Relaxed structures: InGaS2Se

In InGaS2Se, a fraction x of the In atoms was replaced by Al. Every composition used one cell of 10 atoms with 2 of these sites, and the atoms and the lattice relaxed.

InGaS2Se (started in Cm), relaxed in vdW-DF2 (VASP):
10
Lattice="-3.9562 2.412 -5.1566 -3.9551 -2.4099 5.1567 -1.9797 6.7567 0.0162" pbc="T T T"
S -5.936 3.598 -3.052
Se -3.954 0.769 -1.386
In -5.934 4.976 -0.833
S -7.912 4.19 0.642
S -3.956 4.189 0.641
Ga -7.914 1.796 0.796
Ga -3.959 1.795 0.796
S -5.935 1.187 2.104
Se -3.953 -1.642 3.77
In -5.933 2.565 4.323

InGaS2Se (Cm), relaxed in r2SCAN+D3(BJ) (our DFT code):
{"group": "Cm", "cell": {"a": 12.956, "b": 3.802, "c": 5.498, "beta": 115.06}, "sites": [["Ga", "2a", 0.3401, 0.5, 0.8464], ["In", "2a", 0.1613, 0, 0.1636], ["S", "2a", 0.1675, 0.5, 0.876], ["S", "2a", 0.3402, 0, 0.5948], ["Se", "2a", 0.491, 0.5, 0.2692]]}

InGaS2Se (started in Cm), relaxed in LDA (CP2K):
10
Lattice="-3.7508 2.2843 -4.9053 -3.7518 -2.2835 4.9065 -1.8763 6.3582 -0.0042" pbc="T T T"
S -5.626 3.32 -2.915
Se -3.754 0.757 -1.372
In -5.626 4.674 -0.815
S -7.502 3.988 0.667
S -3.751 3.988 0.666
Ga -7.502 1.692 0.752
Ga -3.751 1.692 0.751
S -5.627 1.036 1.991
Se -3.755 -1.527 3.534
In -5.627 2.391 4.091

AlInGa2S4Se2 (P1), relaxed in r2SCAN (our DFT code):
10
Lattice="-3.7669 2.3278 -4.9667 -3.7521 -2.3466 4.9467 -1.8636 6.4705 -0.0241" pbc="T T T"
S -5.635 3.581 -2.879
Se -5.58 6.928 -1.302
Al -5.637 4.654 -0.828
S -3.859 3.944 0.423
S -7.412 4.079 0.487
Ga -3.768 1.63 0.735
Ga -7.5 1.778 0.777
S -5.647 1.129 2.024
Se -3.749 -1.504 3.634
In -5.633 2.516 4.124

AlInGa2S4Se2 (P1), relaxed in vdW-DF2 (VASP):
10
Lattice="-3.8906 2.3773 -5.0671 -3.8745 -2.394 5.0473 -1.9271 6.6621 0.0025" pbc="T T T"
S -5.819 3.674 -2.894
Se -5.765 7.127 -1.328
Al -5.821 4.796 -0.825
S -4.011 4.087 0.462
S -7.632 4.217 0.516
Ga -3.899 1.682 0.752
Ga -7.741 1.832 0.8
S -5.835 1.133 2.091
Se -3.872 -1.524 3.68
In -5.82 2.609 4.225

AlInGa2S4Se2 (P1), relaxed in r2SCAN+D3(BJ) (our DFT code):
10
Lattice="-3.7457 2.3015 -4.9102 -3.7311 -2.3187 4.8911 -1.8544 6.4076 -0.018" pbc="T T T"
S -5.603 3.51 -2.84
Se -5.551 6.876 -1.315
Al -5.606 4.613 -0.815
S -3.839 3.923 0.453
S -7.371 4.058 0.513
Ga -3.749 1.612 0.727
Ga -7.459 1.761 0.769
S -5.619 1.088 2.009
Se -3.724 -1.47 3.564
In -5.602 2.499 4.082

AlInGa2S4Se2 (P1), relaxed in LDA (CP2K):
10
Lattice="-3.6974 2.2653 -4.8447 -3.679 -2.2819 4.8231 -1.8298 6.3019 -0.0206" pbc="T T T"
S -5.53 3.386 -2.795
Se -5.463 6.783 -1.352
Al -5.536 4.54 -0.814
S -3.795 3.892 0.498
S -7.276 4.032 0.553
Ga -3.699 1.589 0.713
Ga -7.363 1.741 0.755
S -5.548 1.003 1.984
Se -3.656 -1.418 3.469
In -5.529 2.451 4.007

AlGaS2Se (Cm), relaxed in HSE06 (our DFT code):
{"group": "Cm", "cell": {"a": 12.713, "b": 3.703, "c": 5.439, "beta": 115.18}, "sites": [["Al", "2a", 0.3378, 0.5, 0.8383], ["Ga", "2a", 0.1617, 0, 0.1632], ["S", "2a", 0.1739, 0.5, 0.9173], ["S", "2a", 0.3278, 0, 0.5778], ["Se", "2a", 0.4988, 0.5, 0.2533]]}

AlGaS2Se (started in Cm), relaxed in PBEsol (our DFT code) (doubtful: it relaxed to a cell whose proportions differ from the given one's by over 8%):
10
Lattice="-3.6715 2.2714 -4.8419 -3.6716 -2.2714 4.842 -1.8358 6.2703 -0.0291" pbc="T T T"
S -5.507 3.392 -2.76
Se -5.508 6.872 -1.334
Al -5.507 4.612 -0.812
S -7.343 3.974 0.427
S -3.671 3.974 0.427
Ga -7.343 1.664 0.76
Ga -3.671 1.664 0.76
S -5.507 1.121 2.082
Se -5.508 4.601 3.508
Al -5.507 2.341 4.03

AlGaS2Se (started in Cm), relaxed in vdW-DF2 (VASP):
10
Lattice="-3.8006 2.3478 -5.0004 -3.8018 -2.3489 5.0009 -1.8997 6.5103 -0.0169" pbc="T T T"
S -5.7 3.567 -2.82
Se -5.703 7.095 -1.334
Al -5.701 4.781 -0.825
S -7.602 4.12 0.39
S -3.801 4.12 0.39
Ga -7.601 1.725 0.79
Ga -3.8 1.725 0.79
S -5.701 1.219 2.181
Se -5.704 4.747 3.666
Al -5.702 2.433 4.175

AlGaS2Se (Cm), relaxed in LDA (CP2K):
{"group": "Cm", "cell": {"a": 12.349, "b": 3.636, "c": 5.275, "beta": 115.17}, "sites": [["Al", "2a", 0.3382, 0.5, 0.8408], ["Ga", "2a", 0.1618, 0, 0.1641], ["S", "2a", 0.1652, 0.5, 0.8967], ["S", "2a", 0.3361, 0, 0.5754], ["Se", "2a", 0.499, 0.5, 0.273]]}
